Relaxed structures: YScInN3

In YScInN3, every Y atom was replaced by Ga, La or Lu. Each began in the structure of YScInN3, and the atoms and the lattice relaxed within its symmetry.

GaScInN3 (Imm2), unstable to distortion according to a learned potential, relaxed in PBEsol (VASP):
{"group": "Imm2", "cell": {"a": 3.145, "b": 4.546, "c": 9.351}, "sites": [["Ga", "2a", 0, 0, 0.0007], ["In", "2a", 0, 0, 0.3345], ["N", "2b", 0, 0.5, 0.0062], ["N", "2b", 0, 0.5, 0.3418], ["N", "2b", 0, 0.5, 0.6523], ["Sc", "2a", 0, 0, 0.6646]]}

LaScInN3 (Imm2), relaxed in PBE (CP2K):
{"group": "Imm2", "cell": {"a": 3.591, "b": 4.512, "c": 11.431}, "sites": [["In", "2a", 0, 0, 0.2883], ["La", "2a", 0, 0, 0.9849], ["N", "2b", 0, 0.5, 0.0581], ["N", "2b", 0, 0.5, 0.3296], ["N", "2b", 0, 0.5, 0.6748], ["Sc", "2a", 0, 0, 0.6642]]}

LuScInN3 (Imm2), relaxed in PBE (CP2K):
{"group": "Imm2", "cell": {"a": 3.318, "b": 4.691, "c": 9.861}, "sites": [["In", "2a", 0, 0, 0.3314], ["Lu", "2a", 0, 0, 0.9988], ["N", "2b", 0, 0.5, 0.0119], ["N", "2b", 0, 0.5, 0.3281], ["N", "2b", 0, 0.5, 0.6635], ["Sc", "2a", 0, 0, 0.6663]]}

LaScInN3 (Imm2), held on the lattice of YScInN3, relaxed in PBEsol (VASP):
{"group": "Imm2", "cell": {"a": 3.31, "b": 4.694, "c": 9.824}, "sites": [["In", "2a", 0, 0, 0.3286], ["La", "2a", 0, 0, 0.9936], ["N", "2b", 0, 0.5, 0.019], ["N", "2b", 0, 0.5, 0.3136], ["N", "2b", 0, 0.5, 0.679], ["Sc", "2a", 0, 0, 0.6662]]}

LaScInN3 (Imm2), held on the lattice of YScInN3, relaxed in PBE (CP2K):
{"group": "Imm2", "cell": {"a": 3.351, "b": 4.75, "c": 9.954}, "sites": [["In", "2a", 0, 0, 0.3278], ["La", "2a", 0, 0, 0.9935], ["N", "2b", 0, 0.5, 0.0205], ["N", "2b", 0, 0.5, 0.3132], ["N", "2b", 0, 0.5, 0.6787], ["Sc", "2a", 0, 0, 0.6663]]}
